Relaxed structures: MoSTe

The amount of I in MoSTe was varied, by putting it in place of one Te atom (site 4 of 4) in cells of 36 and 12 atoms. In each cell the atoms and the lattice relaxed.

I substituting for Te (site 4 of 4) in MoSTe (P3m1), 8.33% I, relaxed in PBE+D3(BJ) (VASP):
{"group": "P31m", "cell": {"a": 5.744, "c": 25.818}, "sites": [["I", "1a", 0, 0, 0.4402], ["Mo", "1a", 0, 0, 0.119], ["Mo", "1a", 0, 0, 0.6439], ["Mo", "2b", "1/3", "2/3", 0.1191], ["Mo", "2b", "1/3", "2/3", 0.6435], ["Mo", "3c", 0, 0.6477, 0.3688], ["Mo", "3c", 0, 0.6666, 0.8683], ["S", "1a", 0, 0, 0.8113], ["S", "2b", "1/3", "2/3", 0.8113], ["S", "3c", 0, 0.6661, 0.7007], ["S", "3c", 0, 0.6665, 0.0607], ["S", "3c", 0, 0.6671, 0.1775], ["Te", "1a", 0, 0, 0.298], ["Te", "1a", 0, 0, 0.9426], ["Te", "2b", "1/3", "2/3", 0.2935], ["Te", "2b", "1/3", "2/3", 0.4444], ["Te", "2b", "1/3", "2/3", 0.9426], ["Te", "3c", 0, 0.6676, 0.5694]]}

I substituting for Te (site 4 of 4) in MoSTe (P3m1), 25% I, relaxed in PBE+D3(BJ) (VASP):
12
Lattice="-3.3131 0 0 1.6566 -2.8692 0 0 0 26.1253" pbc="T T T"
Te -1.657 -0.956 1.497
Mo 0 0 3.418
S -1.657 -0.956 4.889
S 0 0 7.741
Mo -1.657 -0.956 9.217
Te 0 0 11.135
I -1.657 -0.956 14.545
Mo 0 0 16.606
Te -1.657 -0.956 18.491
S 0 0 21.564
Mo -1.657 -0.956 23.071
S 0 0 24.578
